Relaxed structures: NaPdPSe4

One point defect at a time was put into NaPdPSe4: P-on-Pd antisite; P interstitial. The perfect cell has 28 atoms. Its lattice was held, and the atoms relaxed.

NaPdPSe4 (Fmmm), relaxed in PBEsol (GPAW):
{"group": "Fmmm", "cell": {"a": 10.547, "b": 10.547, "c": 12.994}, "sites": [["Na", "8f", 0.25, 0.25, 0.25], ["P", "8i", 0, 0, 0.2499], ["Pd", "4a", 0, 0, 0], ["Pd", "4b", 0, 0, 0.5], ["Se", "16m", 0, 0.1586, 0.363], ["Se", "16n", 0.1585, 0, 0.1368]]}

A neutral P-on-Pd antisite in NaPdPSe4 (Fmmm), 28-atom cell, spin-polarized, relaxed in PBEsol (GPAW):
{"group": "Cmm2", "cell": {"a": 10.547, "b": 12.994, "c": 10.547}, "sites": [["Na", "4c", 0.25, 0.25, 0.0016], ["Na", "4c", 0.25, 0.25, 0.5039], ["P", "2a", 0, 0, 0.1915], ["P", "4e", 0, 0.243, 0.2486], ["P", "4e", 0, 0.2499, 0.7546], ["Pd", "2a", 0, 0, 0.7539], ["Pd", "2b", 0, 0.5, 0.251], ["Pd", "2b", 0, 0.5, 0.7528], ["Se", "4e", 0, 0.1352, 0.9138], ["Se", "4e", 0, 0.137, 0.5957], ["Se", "4e", 0, 0.3586, 0.4062], ["Se", "4e", 0, 0.3608, 0.0934], ["Se", "8f", 0.1585, 0.3631, 0.7525], ["Se", "8f", 0.1648, 0.1331, 0.2472]]}

A neutral P interstitial in NaPdPSe4 (Fmmm), 28-atom cell, relaxed in PBEsol (GPAW):
29
Lattice="-6.4971 3.729 -3.729 -6.4971 -3.729 3.729 0 7.4581 7.4581" pbc="T T T"
Se -8.301 2.484 -1.097
Se -4.797 2.48 -1.096
Na -9.744 -0.037 0.066
P -9.792 3.629 0.082
P -3.309 3.644 0.083
Pd -6.544 3.653 0.129
Se -1.829 2.366 1.179
Se -11.265 2.439 1.255
Se -8.348 4.779 1.347
Se -4.741 4.826 1.296
Se -4.782 1.007 2.569
Se -8.323 1.089 2.638
Pd -6.547 -0.171 3.746
Pd -6.505 7.531 3.73
Na -9.777 3.668 3.795
Na -2.051 3.705 3.76
P -9.748 7.474 3.768
Se -4.883 3.451 4.444
Se -8.25 6.296 4.92
Se -4.775 6.338 4.909
Se -8.286 2.644 6.269
Se -11.212 4.976 6.276
Se -1.815 5.028 6.357
P -4.873 2.59 6.477
P -9.746 3.797 7.488
Na -3.331 7.404 7.495
Pd -6.501 3.743 7.581
Se -4.701 4.894 8.747
Se -8.355 4.963 8.748
